Relaxed structures: In2Ga2P3As

A uniaxial stress strained In2Ga2P3As along [0001]. Positive strain is tensile. Indices refer to the conventional cell of the ordered crystal (R3m). The atoms and the rest of the lattice relaxed, so that the only stress is the imposed one.

In2Ga2P3As (R3m), relaxed in LDA (SIESTA):
{"group": "R3m", "cell": {"a": 4.02, "c": 39.656}, "sites": [["As", "3a", 0, 0, 0.0571], ["Ga", "3a", 0, 0, 0.2519], ["Ga", "3a", 0, 0, 0.9958], ["In", "3a", 0, 0, 0.5033], ["In", "3a", 0, 0, 0.7499], ["P", "3a", 0, 0, 0.3113], ["P", "3a", 0, 0, 0.5673], ["P", "3a", 0, 0, 0.8134]]}

In2Ga2P3As (R3m), +1% uniaxial strain along [0001], relaxed in r2SCAN (VASP):
{"group": "R3m", "cell": {"a": 4.038, "c": 40.332}, "sites": [["As", "3a", 0, 0, 0.9431], ["Ga", "3a", 0, 0, 0.004], ["Ga", "3a", 0, 0, 0.7478], ["In", "3a", 0, 0, 0.25], ["In", "3a", 0, 0, 0.4966], ["P", "3a", 0, 0, 0.1868], ["P", "3a", 0, 0, 0.4328], ["P", "3a", 0, 0, 0.6888]]}

In2Ga2P3As (R3m), +1% uniaxial strain along [0001], relaxed in PBEsol (VASP):
{"group": "R3m", "cell": {"a": 4.023, "c": 40.223}, "sites": [["As", "3a", 0, 0, 0.0569], ["Ga", "3a", 0, 0, 0.2521], ["Ga", "3a", 0, 0, 0.9959], ["In", "3a", 0, 0, 0.5035], ["In", "3a", 0, 0, 0.7501], ["P", "3a", 0, 0, 0.3111], ["P", "3a", 0, 0, 0.5671], ["P", "3a", 0, 0, 0.8132]]}

In2Ga2P3As (R3m), +1% uniaxial strain along [0001], relaxed in LDA (SIESTA):
{"group": "R3m", "cell": {"a": 4.012, "c": 40.047}, "sites": [["As", "3a", 0, 0, 0.057], ["Ga", "3a", 0, 0, 0.252], ["Ga", "3a", 0, 0, 0.9959], ["In", "3a", 0, 0, 0.5035], ["In", "3a", 0, 0, 0.7501], ["P", "3a", 0, 0, 0.3112], ["P", "3a", 0, 0, 0.5671], ["P", "3a", 0, 0, 0.8132]]}

In2Ga2P3As (R3m), +2% uniaxial strain along [0001], relaxed in r2SCAN (VASP):
{"group": "R3m", "cell": {"a": 4.03, "c": 40.731}, "sites": [["As", "3a", 0, 0, 0.0568], ["Ga", "3a", 0, 0, 0.2523], ["Ga", "3a", 0, 0, 0.9962], ["In", "3a", 0, 0, 0.5035], ["In", "3a", 0, 0, 0.7501], ["P", "3a", 0, 0, 0.3111], ["P", "3a", 0, 0, 0.567], ["P", "3a", 0, 0, 0.813]]}

In2Ga2P3As (R3m), +2% uniaxial strain along [0001], relaxed in PBEsol (VASP):
{"group": "R3m", "cell": {"a": 4.016, "c": 40.622}, "sites": [["As", "3a", 0, 0, 0.9433], ["Ga", "3a", 0, 0, 0.004], ["Ga", "3a", 0, 0, 0.7478], ["In", "3a", 0, 0, 0.2497], ["In", "3a", 0, 0, 0.4964], ["P", "3a", 0, 0, 0.1869], ["P", "3a", 0, 0, 0.433], ["P", "3a", 0, 0, 0.689]]}

In2Ga2P3As (R3m), +2% uniaxial strain along [0001], relaxed in LDA (SIESTA):
{"group": "R3m", "cell": {"a": 4.003, "c": 40.443}, "sites": [["As", "3a", 0, 0, 0.0568], ["Ga", "3a", 0, 0, 0.2522], ["Ga", "3a", 0, 0, 0.9961], ["In", "3a", 0, 0, 0.5036], ["In", "3a", 0, 0, 0.7502], ["P", "3a", 0, 0, 0.311], ["P", "3a", 0, 0, 0.567], ["P", "3a", 0, 0, 0.8131]]}

In2Ga2P3As (R3m), +3% uniaxial strain along [0001], relaxed in r2SCAN (VASP):
{"group": "R3m", "cell": {"a": 4.022, "c": 41.131}, "sites": [["As", "3a", 0, 0, 0.9433], ["Ga", "3a", 0, 0, 0.0037], ["Ga", "3a", 0, 0, 0.7476], ["In", "3a", 0, 0, 0.2498], ["In", "3a", 0, 0, 0.4963], ["P", "3a", 0, 0, 0.1871], ["P", "3a", 0, 0, 0.4331], ["P", "3a", 0, 0, 0.689]]}

In2Ga2P3As (R3m), +3% uniaxial strain along [0001], relaxed in PBEsol (VASP):
{"group": "R3m", "cell": {"a": 4.008, "c": 41.02}, "sites": [["As", "3a", 0, 0, 0.9434], ["Ga", "3a", 0, 0, 0.0039], ["Ga", "3a", 0, 0, 0.7477], ["In", "3a", 0, 0, 0.2496], ["In", "3a", 0, 0, 0.4962], ["P", "3a", 0, 0, 0.1871], ["P", "3a", 0, 0, 0.4331], ["P", "3a", 0, 0, 0.6891]]}

In2Ga2P3As (R3m), +3% uniaxial strain along [0001], relaxed in LDA (SIESTA):
{"group": "R3m", "cell": {"a": 3.995, "c": 40.84}, "sites": [["As", "3a", 0, 0, 0.9433], ["Ga", "3a", 0, 0, 0.0038], ["Ga", "3a", 0, 0, 0.7477], ["In", "3a", 0, 0, 0.2497], ["In", "3a", 0, 0, 0.4963], ["P", "3a", 0, 0, 0.187], ["P", "3a", 0, 0, 0.4331], ["P", "3a", 0, 0, 0.6891]]}

In2Ga2P3As (R3m), +3% uniaxial strain along [0001], other dimensions held, relaxed in r2SCAN (VASP):
{"group": "R3m", "cell": {"a": 4.046, "c": 41.131}, "sites": [["As", "3a", 0, 0, 0.0568], ["Ga", "3a", 0, 0, 0.2524], ["Ga", "3a", 0, 0, 0.9963], ["In", "3a", 0, 0, 0.5035], ["In", "3a", 0, 0, 0.7501], ["P", "3a", 0, 0, 0.311], ["P", "3a", 0, 0, 0.567], ["P", "3a", 0, 0, 0.813]]}

In2Ga2P3As (R3m), +3% uniaxial strain along [0001], other dimensions held, relaxed in PBEsol (VASP):
{"group": "R3m", "cell": {"a": 4.032, "c": 41.02}, "sites": [["As", "3a", 0, 0, 0.0568], ["Ga", "3a", 0, 0, 0.2523], ["Ga", "3a", 0, 0, 0.9961], ["In", "3a", 0, 0, 0.5036], ["In", "3a", 0, 0, 0.7503], ["P", "3a", 0, 0, 0.3109], ["P", "3a", 0, 0, 0.5669], ["P", "3a", 0, 0, 0.813]]}

In2Ga2P3As (R3m), +3% uniaxial strain along [0001], other dimensions held, relaxed in LDA (SIESTA):
{"group": "R3m", "cell": {"a": 4.021, "c": 40.84}, "sites": [["As", "3a", 0, 0, 0.0569], ["Ga", "3a", 0, 0, 0.2522], ["Ga", "3a", 0, 0, 0.9962], ["In", "3a", 0, 0, 0.5036], ["In", "3a", 0, 0, 0.7502], ["P", "3a", 0, 0, 0.311], ["P", "3a", 0, 0, 0.5669], ["P", "3a", 0, 0, 0.8131]]}
